Computed properties of CuCoP2O7 (C2)

The starting structure is Materials Project mp-1181826.

Method
VASP relaxed the cell in PBEsol, with PBE PAW potentials (O, P, Co, Cu), a 520 eV cutoff, Gaussian smearing of 0.02 eV. A copy was also relaxed with the machine-learned potential SevenNet-0.

Computing times, on virtual CPUs of a shared AMD EPYC server
Method | k-points | One run
PBEsol (VASP) | 5×5×6 | not given
TASK (GPAW) | 5×5×6 | 10 min on 8 CPUs
r2SCAN0 (VASP) | 3×3×3 | not given
SevenNet-0 | n/a | under 1 s on 1 CPU
One run is the wall time to compute the 11-atom cell from scratch, at fixed geometry with those k-points, plus any analysis of its bands, orbitals and charges, which differs between methods.

A machine-learned potential finds that this structure, once disturbed, distorts and gains at least 9 meV per atom. PBEsol often misses the gap of magnetic compounds like this one. The formation energy's elemental references include orthorhombic P. The spins were started parallel, and another order may lie lower.

Structure
The crystal is monoclinic (C2). Its primitive cell in POSCAR format:
CuCoP2O7
1.0
3.2706 -4.0915 0.0644
3.2706 4.0915 0.0644
-1.2364 0 4.3327
O P Co Cu
7 2 1 1
Direct
0.2442 0.7558 0.5
0.9367 0.3058 0.2852
0.6942 0.0633 0.7148
0.646 0.715 0.2471
0.285 0.354 0.7529
0.4001 0.0818 0.1998
0.9182 0.5999 0.8002
0.5106 0.9065 0.408
0.0935 0.4894 0.592
0.6303 0.3697 0
0.0074 0.9926 0

Co has 6 O at 1.94 to 2.13 Å; Cu has 4 O at 2.03 to 2.06 Å; P has 4 O at 1.51 to 1.60 Å.

Properties
Property | Method and value
Formation energy (eV/atom) | PBEsol gives −1.689
Spin moment per atom (μB) | PBEsol gives 0.36
Volume per atom (Å³) | PBEsol gives 10.60, SevenNet-0 gives 11.16
Bulk modulus (GPa) | SevenNet-0 gives 85

It has no band gap in PBEsol. PBEsol+DMFT in the program w2dynamics has no result, as it moved more charge than its fixed density allows.

Stability
At 0 K, SevenNet-0 finds no imaginary vibration at the zone centre.